Relaxed structures: LaNi5

Biaxial strain was applied to LaNi5 in the (0001) plane. Positive strain is tensile. The atoms and the rest of the lattice relaxed, so that the only stress is the imposed one.

LaNi5 (P6/mmm), -1.6% biaxial strain in the (0001) plane, spin-polarized, relaxed in PBEsol (Quantum ESPRESSO):
{"group": "P6/mmm", "cell": {"a": 4.838, "c": 3.967}, "sites": [["La", "1a", 0, 0, 0], ["Ni", "2c", "1/3", "2/3", 0], ["Ni", "3g", 0, 0.5, 0.5]]}

LaNi5 (P6/mmm), -0.8% biaxial strain in the (0001) plane, spin-polarized, relaxed in PBEsol (Quantum ESPRESSO):
{"group": "P6/mmm", "cell": {"a": 4.877, "c": 3.943}, "sites": [["La", "1a", 0, 0, 0], ["Ni", "2c", "1/3", "2/3", 0], ["Ni", "3g", 0, 0.5, 0.5]]}

LaNi5 (P6/mmm), +0.8% biaxial strain in the (0001) plane, spin-polarized, relaxed in PBEsol (Quantum ESPRESSO):
{"group": "P6/mmm", "cell": {"a": 4.956, "c": 3.898}, "sites": [["La", "1a", 0, 0, 0], ["Ni", "2c", "1/3", "2/3", 0], ["Ni", "3g", 0, 0.5, 0.5]]}

LaNi5 (P6/mmm), +1.6% biaxial strain in the (0001) plane, spin-polarized, relaxed in PBEsol (Quantum ESPRESSO):
{"group": "P6/mmm", "cell": {"a": 4.995, "c": 3.874}, "sites": [["La", "1a", 0, 0, 0], ["Ni", "2c", "1/3", "2/3", 0], ["Ni", "3g", 0, 0.5, 0.5]]}

LaNi5 (P6/mmm), +1.6% biaxial strain in the (0001) plane, other dimensions held, spin-polarized, relaxed in PBEsol (Quantum ESPRESSO):
{"group": "P6/mmm", "cell": {"a": 4.995, "c": 3.921}, "sites": [["La", "1a", 0, 0, 0], ["Ni", "2c", "1/3", "2/3", 0], ["Ni", "3g", 0, 0.5, 0.5]]}
